AgSn2Se3 (Immm)

The starting structure is a calculated one from the Alexandria database (agm003416263).

Method
We optimised the atoms and lattice with plane-wave r2SCAN in VASP, keeping the symmetry. For comparison we relaxed it with PBEsol (VASP) and the machine-learned potential PET-OMat-S.

Computing times, on virtual CPUs of a shared AMD EPYC server
Method | k-points | One run
r2SCAN (VASP) | 9×9×9 | not given
r2SCAN (GPAW) | 9×9×9 | 4.7 min on 8 CPUs
PBEsol (VASP) | 9×9×9 | not given
r2SCAN-L (VASP) | 9×9×9 | not given
PET-OMat-S | n/a | under 1 s on 1 CPU
One run is the wall time to compute the 6-atom cell from scratch, at fixed geometry with those k-points, plus any analysis of its bands, orbitals and charges, which differs between methods.

The density of states is a broadened average over interpolated bands, and can be 20% or more from the value at the Fermi level itself.

Structure
data_AgSn2Se3
_symmetry_space_group_name_H-M 'Immm'
_symmetry_Int_Tables_number 71
_cell_length_a 4.134
_cell_length_b 5.756
_cell_length_c 12.323
_cell_angle_alpha 90
_cell_angle_beta 90
_cell_angle_gamma 90
loop_
_atom_site_label
_atom_site_fract_x
_atom_site_fract_y
_atom_site_fract_z
Se1 0 0.5 0
Se2 0.5 0 0.1654
Ag1 0 0 0
Sn1 0 0 0.3327

Properties
Formation energy (eV/atom): r2SCAN gives −0.350, PBEsol gives −0.339, PET-OMat-S gives −0.326
Volume per atom (Å³): r2SCAN gives 24.44, PBEsol gives 23.57, PET-OMat-S gives 25.09
Bulk modulus (GPa): PBEsol gives 66, PET-OMat-S gives 53
Density of states at E_F (states/eV per atom): r2SCAN gives 0.34, PBEsol gives 0.34
Shear modulus (GPa): PBEsol gives 24, PET-OMat-S gives 18
Debye temperature from elasticity (K): PBEsol gives 217, PET-OMat-S gives 190
Highest phonon at Γ (cm⁻¹): PBEsol gives 141, PET-OMat-S gives 131

It has no band gap in r2SCAN, and the states at the Fermi level are mainly Se p and Sn s.

Stability
At 0 K, PBEsol finds no imaginary vibration at the zone centre, though PET-OMat-S finds it unstable, with imaginary vibration in a supercell of 24 atoms (down to 25i cm⁻¹).